Relaxed structures: Ga2O3

A uniaxial stress strained Ga2O3 along [1-100]. Positive strain is tensile. The atoms and the rest of the lattice relaxed, so that the only stress is the imposed one.

Ga2O3 (R-3c), relaxed in mBEEF (VASP):
{"group": "R-3c", "cell": {"a": 5.003, "c": 13.525}, "sites": [["Ga", "12c", 0, 0, 0.1445], ["O", "18e", 0, 0.3045, 0.25]]}

Ga2O3 (R-3c), +1.5% uniaxial strain along [1-100], relaxed in r2SCAN (our DFT code):
{"group": "C2/c", "cell": {"a": 8.763, "b": 4.955, "c": 5.325, "beta": 122.99}, "sites": [["Ga", "8f", 0.1068, 0.251, 0.0671], ["O", "4e", 0, 0.4465, 0.25], ["O", "8f", 0.152, 0.0978, 0.751]]}

Ga2O3 (R-3c), +1.5% uniaxial strain along [1-100], relaxed in mBEEF (VASP):
{"group": "C2/c", "cell": {"a": 8.798, "b": 4.964, "c": 5.348, "beta": 122.97}, "sites": [["Ga", "8f", 0.1071, 0.2528, 0.0675], ["O", "4e", 0, 0.4468, 0.25], ["O", "8f", 0.1524, 0.0964, 0.7506]]}

Ga2O3 (R-3c), +3% uniaxial strain along [1-100], relaxed in r2SCAN (our DFT code):
{"group": "C2/c", "cell": {"a": 8.893, "b": 4.924, "c": 5.325, "beta": 123.22}, "sites": [["Ga", "8f", 0.1083, 0.2522, 0.0679], ["O", "4e", 0, 0.4468, 0.25], ["O", "8f", 0.1523, 0.0971, 0.7521]]}

Ga2O3 (R-3c), +3% uniaxial strain along [1-100], relaxed in PBEsol (our DFT code):
{"group": "C2/c", "cell": {"a": 8.921, "b": 4.939, "c": 5.333, "beta": 123.33}, "sites": [["Ga", "8f", 0.1085, 0.2521, 0.0688], ["O", "4e", 0, 0.4474, 0.25], ["O", "8f", 0.1518, 0.0979, 0.7518]]}

Ga2O3 (R-3c), +4.5% uniaxial strain along [1-100], relaxed in r2SCAN (our DFT code):
{"group": "C2/c", "cell": {"a": 9.022, "b": 4.892, "c": 5.325, "beta": 123.39}, "sites": [["Ga", "8f", 0.1099, 0.2535, 0.0688], ["O", "4e", 0, 0.4473, 0.25], ["O", "8f", 0.1528, 0.0961, 0.7536]]}

Ga2O3 (R-3c), +4.5% uniaxial strain along [1-100], relaxed in PBEsol (our DFT code):
{"group": "C2/c", "cell": {"a": 9.051, "b": 4.908, "c": 5.335, "beta": 123.54}, "sites": [["Ga", "8f", 0.11, 0.2534, 0.0696], ["O", "4e", 0, 0.4478, 0.25], ["O", "8f", 0.1523, 0.097, 0.7531]]}

Ga2O3 (R-3c), +4.5% uniaxial strain along [1-100], relaxed in mBEEF (VASP):
{"group": "C2/c", "cell": {"a": 9.059, "b": 4.899, "c": 5.337, "beta": 123.14}, "sites": [["Ga", "8f", 0.1096, 0.2446, 0.0709], ["O", "4e", 0, 0.0502, 0.25], ["O", "8f", 0.1537, 0.4056, 0.7529]]}

Ga2O3 (R-3c), +4.5% uniaxial strain along [1-100], other dimensions held, relaxed in r2SCAN (our DFT code):
{"group": "C2/c", "cell": {"a": 9.022, "b": 4.985, "c": 5.396, "beta": 123.87}, "sites": [["Ga", "8f", 0.1083, 0.2525, 0.0686], ["O", "4e", 0, 0.4484, 0.25], ["O", "8f", 0.1523, 0.0962, 0.7517]]}

Ga2O3 (R-3c), +4.5% uniaxial strain along [1-100], other dimensions held, relaxed in PBEsol (our DFT code):
{"group": "C2/c", "cell": {"a": 9.051, "b": 5.0, "c": 5.404, "beta": 123.94}, "sites": [["Ga", "8f", 0.1085, 0.2523, 0.0692], ["O", "4e", 0, 0.449, 0.25], ["O", "8f", 0.1518, 0.097, 0.7515]]}
